Cubic LuReNiAl from first principles

The starting structure is that of RuNiAl2 (Fm-3m), with half of the Al replaced by Lu and Ru replaced by Re in one ordered arrangement.

How was it computed?
PBEsol: plane-wave DFT (GPAW), gave the structure
PET-OMat-S: machine-learned potential, relaxed for itself

Computing times, on virtual CPUs of a shared server
Method | k-points | One run
PBEsol (GPAW) | 10×10×10 | 1.7 min on 2 CPUs
PET-OMat-S | n/a | under 1 s on 1 CPU
One run is the wall time to compute the 4-atom cell from scratch, at fixed geometry with those k-points, plus any analysis of its bands, orbitals and charges, which differs between methods.

The density of states is a broadened average over interpolated bands, and can be 20% or more from the value at the Fermi level itself. The properties listed below are for a state with no moment on Ni. The Fermi velocity is from interpolated bands, which at times puts it 10 to 20% too low.

Where are the atoms?
data_LuReNiAl
_symmetry_space_group_name_H-M 'F-43m'
_symmetry_Int_Tables_number 216
_cell_length_a 6.27
_cell_length_b 6.27
_cell_length_c 6.27
_cell_angle_alpha 90
_cell_angle_beta 90
_cell_angle_gamma 90
loop_
_atom_site_label
_atom_site_fract_x
_atom_site_fract_y
_atom_site_fract_z
Al1 0.25 0.25 0.25
Ni1 0 0 0
Lu1 0.25 0.25 0.75
Re1 0 0 0.5

What does the calculation predict?
Formation energy (eV/atom): PBEsol gives −0.033, PET-OMat-S gives −0.047
Volume per atom (Å³): PBEsol gives 15.40, PET-OMat-S gives 15.94
Bulk modulus (GPa): PET-OMat-S gives 130
Density of states at E_F (states/eV per atom): PBEsol gives 0.80
Shear modulus (GPa): PET-OMat-S gives 41
Debye temperature from elasticity (K): PET-OMat-S gives 250
Highest phonon at Γ (cm⁻¹): PBEsol gives 278, PET-OMat-S gives 254
Mean Fermi velocity (10⁵ m/s): PBEsol gives 4.0

It has no band gap in PBEsol, and the states at the Fermi level are mainly Re d and Ni d.

What is known of its stability?
At 0 K, PBEsol finds no imaginary vibration at the zone centre.